Relaxed structures: LiRhCuBi

In LiRhCuBi, every Cu atom was replaced by Ni or Pt. Each began in the structure of LiRhCuBi, and the atoms and the lattice relaxed within its symmetry.

LiRhPtBi (F-43m), held on the lattice of LiRhCuBi, relaxed in PBEsol (GPAW):
{"group": "F-43m", "cell": {"a": 6.323}, "sites": [["Bi", "4a", 0, 0, 0], ["Li", "4b", 0, 0, 0.5], ["Pt", "4c", 0.25, 0.25, 0.25], ["Rh", "4d", 0.25, 0.25, 0.75]]}
